Magnetic moments of W2CoAsP2 (C2/m)

The starting structure is that of W2NiP3 (C2/m), with Ni replaced by Co, and the P on one of its sites replaced by As.

Method
VASP relaxed the atoms and the lattice in PBE, with PBE PAW potentials (P, Co, As, W_sv), a 520 eV cutoff, Gaussian smearing of 0.1 eV and 8×8×3 k-points along the computed cell's own vectors. The spins are collinear and spin–orbit coupling is left out, so no moment has an orbital part. An atom's moment is the part within a sphere round it, so the atoms' moments needn't add up to the cell's.

Computing times, on virtual CPUs of a shared server
Method | k-points | Work | Runs | Total CPU time
PBE (VASP) | 8×8×3 | 1 cell of 12 atoms, relaxed | 7 | 7.1 h
A total includes any relaxation, mostly from another method's geometry, and further runs for band edges, spin states, other properties or references, whose cells and meshes can differ.

A machine-learned potential finds that the relaxed structure, once disturbed, distorts and gains about 25 meV per atom or more. The PBE formation energy is against the pure elements, each relaxed by the same method, and has no fitted corrections. In a test on known compounds, such values lay typically 0.05 eV per atom from measured enthalpies, and over 0.18 in one case of ten. It doesn't show whether the crystal is stable against other compounds.

Structure
The crystal is monoclinic (C2/m). Its 12-atom cell in extended XYZ format, in Å:
12
Lattice="0 -3.3088 0 -6.3534 1.6544 -0.0708 2.1282 0 -8.3224" pbc="T T T"
P -3.88 0 -3.62
P -0.345 -1.654 -4.774
P 1.474 0 -6.712
P -5.7 -1.654 -1.681
Co 1.064 0 -4.161
Co 0 -1.654 0
As -1.875 -1.654 -1.351
As -2.35 0 -7.042
W -2.798 -1.654 -5.133
W -1.427 0 -3.261
W -0.391 -1.654 -7.238
W -3.835 0 -1.155

Spin moments in μB, in the same order of atoms:
PBE: 0.00 0.00 0.00 0.00 0.00 0.00 0.00 0.00 0.00 0.00 0.00 0.00

Results
Net spin moment of the 12-atom cell: PBE gives 0.00 μB
Formation energy: PBE gives −0.243 eV/atom
Volume: PBE gives 14.62 Å³ per atom

In PBE the state given has no atom with a moment of 0.1 μB or more, and no gap or one of under 0.1 eV. Its spins started with sizes of 2.5 μB on Co. The crystal was first relaxed from a start with parallel spins, and two other patterns of signs were then tried at that geometry. Both ended with much the same moments as the first. An order that wasn't tried may lie lower. The relaxation kept the symmetry of the atoms and their starting spins. Any distortions of under 0.02 Å were then averaged out.